Relaxed structures: B2NP

In B2NP, a fraction x of the P atoms was replaced by As. Every composition used one cell of 12 atoms with 3 of these sites, and the atoms and the lattice relaxed.

B6N3AsP2 (P31m), relaxed in PBEsol (Quantum ESPRESSO):
{"group": "P31m", "cell": {"a": 5.04, "c": 4.906}, "sites": [["As", "1a", 0, 0, 0.1325], ["B", "1a", 0, 0, 0.5447], ["B", "2b", "1/3", "2/3", 0.5294], ["B", "3c", 0, 0.6544, 0.9564], ["N", "3c", 0, 0.6641, 0.6333], ["P", "2b", "1/3", "2/3", 0.1224]]}
